Monoclinic Y3Ga2InN6 from first principles

Y3Ga2InN6 was derived from Y3Sc2InN6 (C2/m; itself made from ScN by substitution) by replacing Sc by Ga.

We optimised the atoms and lattice with plane-wave r2SCAN in our DFT code, keeping the symmetry. For comparison we relaxed it with the hybrid HSE06 (our DFT code) and PBEsol (our DFT code).

Computing times, on virtual CPUs of a shared AMD EPYC server
Method | k-points | One run
r2SCAN (our DFT code) | 6×6×4 | 62 s on 1 CPU
PBEsol (our DFT code) | 6×6×4 | 38 s on 1 CPU
r2SCAN+D3(BJ)-ATM (our DFT code) | 6×6×4 | 35 s on 1 CPU
TM (VASP) | 6×6×4 | not given
r2SCAN0 (our DFT code) | 4×4×3 | 51 s on 2 CPUs
HSE06 (our DFT code) | 4×4×3 | 65 s on 1 CPU
One run is the wall time to compute the 12-atom cell from scratch, at fixed geometry with those k-points, plus any analysis of its bands, orbitals and charges, which differs between methods. Semilocal runs correct the energies, forces and stresses of r2SCAN0 (our DFT code) and HSE06 (our DFT code) for a coarse k-mesh, and a single run's time leaves them out.

A machine-learned potential finds that this structure, once disturbed, distorts and gains at least 72 meV per atom. The HSE06 k-mesh is coarse, which can put its gap about 0.05 eV off.

The crystal is monoclinic (C2/m). Its primitive cell in extended XYZ format, in Å:
12
Lattice="5.1991 -2.3842 0.0469 5.1991 2.3842 0.0469 -2.0236 0 6.2084" pbc="T T T"
N 5.328 0 5.201
N 0 0 0
N 3.047 0 1.101
N 6.261 0 2.285
N -1.012 0 3.104
N 2.114 0 4.017
Ga 7.166 0 4.168
Ga 1.209 0 2.135
Y 0.033 0 5.093
Y 5.199 0 0.047
Y 8.341 0 1.209
In 4.187 0 3.151

At 0 K, r2SCAN finds it unstable, with imaginary vibration at the zone centre (down to 310i cm⁻¹).

Property | Method and value
Band gap (eV) | r2SCAN gives 0.57, HSE06 gives 1.22, PBEsol gives 0.22
Formation energy (eV/atom) | r2SCAN gives −0.905, HSE06 gives −0.771, PBEsol gives −0.831
Volume per atom (Å³) | r2SCAN gives 12.86, HSE06 gives 12.73, PBEsol gives 12.67
Harmonic-mean electron mass (m_e) | r2SCAN gives 0.124, HSE06 gives 0.152
Harmonic-mean hole mass (m_e) | r2SCAN gives 0.58, HSE06 gives 0.55

In r2SCAN the gap is indirect; the valence edge is mainly N p; the conduction edge is mainly Ga s and N s. r2SCAN0 typically makes a semiconductor's gap 0.7 eV too wide. The hybrid r2SCAN0 in our DFT code disagrees on the band gap, giving 2.20 eV.